Crystal record: In2AlPAs2 (I-4m2)

The starting structure is that of InAs (F-43m), with 1/3 of the As replaced by P and 1/3 of the In replaced by Al in one ordered arrangement.

How was it computed?
We optimised the atoms and lattice with plane-wave PBE in VASP, keeping the symmetry. We then ran the hybrid PBE0 (PySCF) on the result. For comparison we relaxed it with the machine-learned potential PET-MAD-S 1.6.

Computing times, on virtual CPUs of a shared server
Method | k-points | One run
PBE (VASP) | 6×6×6 | not given
r2SCAN (GPAW) | 6×6×6 | 7.7 min on 6 CPUs
PBE0 (PySCF) | 3×3×3 | not given
PET-MAD-S 1.6 | n/a | under 1 s on 1 CPU
One run is the wall time to compute the 6-atom cell from scratch, at fixed geometry with those k-points, plus any analysis of its bands, orbitals and charges, which differs between methods.

The formation energy's elemental references include orthorhombic P. The hardness isn't simulated, but is estimated as 0.151 times the shear modulus, by Teter's empirical rule. In tests on known covalent crystals, that was typically within 20% of the measured hardness, and at times 50% off. It leaves out the hardening of real samples by alloying, dopants and other defects.

Where are the atoms?
The crystal is tetragonal (I-4m2). Its primitive cell in POSCAR format:
In2AlPAs2
1.0
0 -4.2089 0
-4.2089 0 0
2.1045 -2.1045 -8.9338
Al P As In
1 1 2 2
Direct
0.25 0.25 0.5
0.5 0.5 0
0.826 0.174 0.3481
0.174 0.826 0.6519
0.5836 0.9164 0.8329
0.9164 0.5836 0.1671

What does the calculation predict?
Property | PBE | PBE0 | PET-MAD-S 1.6
Band gap (eV) | 0.45 | 1.74 | n/a
Formation energy (eV/atom) | −0.309 | n/a | −0.449
Volume per atom (Å³) | 26.38 | n/a | 25.58
Bulk modulus (GPa) | 58 | n/a | 64
Vickers hardness estimate (GPa) | 4.8 | n/a | 4.7
Harmonic-mean electron mass (m_e) | 0.038 | n/a | n/a

In PBE the gap is direct; the valence edge is mainly As p and P p; the conduction edge is mainly In s and As s.

What is known of its stability?
At 0 K, PBE finds no imaginary vibration at the zone centre.